Relaxed structures: Sc2Pd2Sn

In Sc2Pd2Sn, one Sn atom in 6 was replaced by Ga, Sb or Pb. All runs used one cell of 30 atoms, in which the atoms and the lattice relaxed.

Sc2Pd2Sn (P4/mbm), relaxed in r2SCAN:
{"group": "P4/mbm", "cell": {"a": 7.471, "c": 3.401}, "sites": [["Pd", "4h", 0.1296, 0.3704, 0.5], ["Sc", "4g", 0.1698, 0.6698, 0], ["Sn", "2b", 0, 0, 0.5]]}

Sc2Pd2Sn (P4/mbm), relaxed in HISS:
{"group": "P4/mbm", "cell": {"a": 7.442, "c": 3.432}, "sites": [["Pd", "4h", 0.1306, 0.3694, 0.5], ["Sc", "4g", 0.1687, 0.6687, 0], ["Sn", "2b", 0, 0, 0.5]]}

Sc2Pd2Sn (P4/mbm), relaxed in HSE06:
{"group": "P4/mbm", "cell": {"a": 7.457, "c": 3.426}, "sites": [["Pd", "4h", 0.1301, 0.3699, 0.5], ["Sc", "4g", 0.169, 0.669, 0], ["Sn", "2b", 0, 0, 0.5]]}

Ga substituting for Sn in Sc2Pd2Sn (P4/mbm), 1 in 6, relaxed in r2SCAN:
{"group": "P4/m", "cell": {"a": 7.465, "c": 10.124}, "sites": [["Ga", "1a", 0, 0, 0], ["Pd", "4j", 0.128, 0.3675, 0], ["Pd", "8l", 0.1308, 0.3718, 0.3327], ["Sc", "4k", 0.169, 0.671, 0.5], ["Sc", "8l", 0.166, 0.6753, 0.1649], ["Sn", "1c", 0.5, 0.5, 0], ["Sn", "2g", 0, 0, 0.3308], ["Sn", "2h", 0.5, 0.5, 0.3312]]}

Ga substituting for Sn in Sc2Pd2Sn (P4/mbm), 1 in 6, relaxed in PBEsol:
{"group": "P4/m", "cell": {"a": 7.44, "c": 9.948}, "sites": [["Ga", "1a", 0, 0, 0], ["Pd", "4j", 0.1286, 0.3686, 0], ["Pd", "8l", 0.1308, 0.3723, 0.3328], ["Sc", "4k", 0.168, 0.6712, 0.5], ["Sc", "8l", 0.1653, 0.6752, 0.1651], ["Sn", "1c", 0.5, 0.5, 0], ["Sn", "2g", 0, 0, 0.3309], ["Sn", "2h", 0.5, 0.5, 0.3317]]}

Ga substituting for Sn in Sc2Pd2Sn (P4/mbm), 1 in 6, relaxed in HSE06:
{"group": "P4/m", "cell": {"a": 7.442, "c": 10.245}, "sites": [["Ga", "1a", 0, 0, 0], ["Pd", "4j", 0.1257, 0.3636, 0], ["Pd", "8l", 0.1292, 0.3688, 0.332], ["Sc", "4k", 0.1725, 0.6653, 0.5], ["Sc", "8l", 0.1699, 0.6691, 0.1647], ["Sn", "1c", 0.5, 0.5, 0], ["Sn", "2g", 0, 0, 0.3343], ["Sn", "2h", 0.5, 0.5, 0.3315]]}

Sb substituting for Sn in Sc2Pd2Sn (P4/mbm), 1 in 6, relaxed in r2SCAN:
{"group": "P4/m", "cell": {"a": 7.473, "c": 10.199}, "sites": [["Pd", "4j", 0.1319, 0.3743, 0], ["Pd", "8l", 0.1295, 0.3703, 0.3326], ["Sb", "1a", 0, 0, 0], ["Sc", "4k", 0.1701, 0.6684, 0.5], ["Sc", "8l", 0.1674, 0.6714, 0.167], ["Sn", "1c", 0.5, 0.5, 0], ["Sn", "2g", 0, 0, 0.3422], ["Sn", "2h", 0.5, 0.5, 0.3323]]}

Sb substituting for Sn in Sc2Pd2Sn (P4/mbm), 1 in 6, relaxed in PBEsol:
{"group": "P4/m", "cell": {"a": 7.435, "c": 10.059}, "sites": [["Pd", "4j", 0.1318, 0.3743, 0], ["Pd", "8l", 0.1299, 0.3709, 0.3327], ["Sb", "1a", 0, 0, 0], ["Sc", "4k", 0.1687, 0.6696, 0.5], ["Sc", "8l", 0.1665, 0.6719, 0.1668], ["Sn", "1c", 0.5, 0.5, 0], ["Sn", "2g", 0, 0, 0.3401], ["Sn", "2h", 0.5, 0.5, 0.3325]]}

Sb substituting for Sn in Sc2Pd2Sn (P4/mbm), 1 in 6, relaxed in HSE06:
{"group": "P4/m", "cell": {"a": 7.481, "c": 10.21}, "sites": [["Pd", "4j", 0.1322, 0.3737, 0], ["Pd", "8l", 0.1298, 0.37, 0.3327], ["Sb", "1a", 0, 0, 0], ["Sc", "4k", 0.1692, 0.6676, 0.5], ["Sc", "8l", 0.1662, 0.6706, 0.1669], ["Sn", "1c", 0.5, 0.5, 0], ["Sn", "2g", 0, 0, 0.3427], ["Sn", "2h", 0.5, 0.5, 0.3322]]}

Pb substituting for Sn in Sc2Pd2Sn (P4/mbm), 1 in 6, relaxed in r2SCAN:
{"group": "P4/m", "cell": {"a": 7.503, "c": 10.159}, "sites": [["Pb", "1a", 0, 0, 0], ["Pd", "4j", 0.1307, 0.3731, 0], ["Pd", "8l", 0.1274, 0.3685, 0.3331], ["Sc", "4k", 0.173, 0.6659, 0.5], ["Sc", "8l", 0.1741, 0.6649, 0.1674], ["Sn", "1c", 0.5, 0.5, 0], ["Sn", "2g", 0, 0, 0.3365], ["Sn", "2h", 0.5, 0.5, 0.3341]]}

Pb substituting for Sn in Sc2Pd2Sn (P4/mbm), 1 in 6, relaxed in PBEsol:
{"group": "P4/m", "cell": {"a": 7.491, "c": 9.934}, "sites": [["Pb", "1a", 0, 0, 0], ["Pd", "4j", 0.1303, 0.3735, 0], ["Pd", "8l", 0.1273, 0.3693, 0.3332], ["Sc", "4k", 0.1718, 0.6661, 0.5], ["Sc", "8l", 0.1726, 0.6654, 0.1674], ["Sn", "1c", 0.5, 0.5, 0], ["Sn", "2g", 0, 0, 0.3363], ["Sn", "2h", 0.5, 0.5, 0.334]]}

Pb substituting for Sn in Sc2Pd2Sn (P4/mbm), 1 in 6, relaxed in HISS:
{"group": "P4/m", "cell": {"a": 7.472, "c": 10.259}, "sites": [["Pb", "1a", 0, 0, 0], ["Pd", "4j", 0.1318, 0.3725, 0], ["Pd", "8l", 0.1289, 0.3681, 0.3332], ["Sc", "4k", 0.1709, 0.6657, 0.5], ["Sc", "8l", 0.172, 0.6648, 0.1674], ["Sn", "1c", 0.5, 0.5, 0], ["Sn", "2g", 0, 0, 0.3368], ["Sn", "2h", 0.5, 0.5, 0.3338]]}

Pb substituting for Sn in Sc2Pd2Sn (P4/mbm), 1 in 6, relaxed in HSE06:
{"group": "P4/m", "cell": {"a": 7.495, "c": 10.216}, "sites": [["Pb", "1a", 0, 0, 0], ["Pd", "4j", 0.1308, 0.3722, 0], ["Pd", "8l", 0.1278, 0.3678, 0.3331], ["Sc", "4k", 0.1723, 0.6645, 0.5], ["Sc", "8l", 0.1735, 0.6635, 0.1674], ["Sn", "1c", 0.5, 0.5, 0], ["Sn", "2g", 0, 0, 0.3367], ["Sn", "2h", 0.5, 0.5, 0.3339]]}
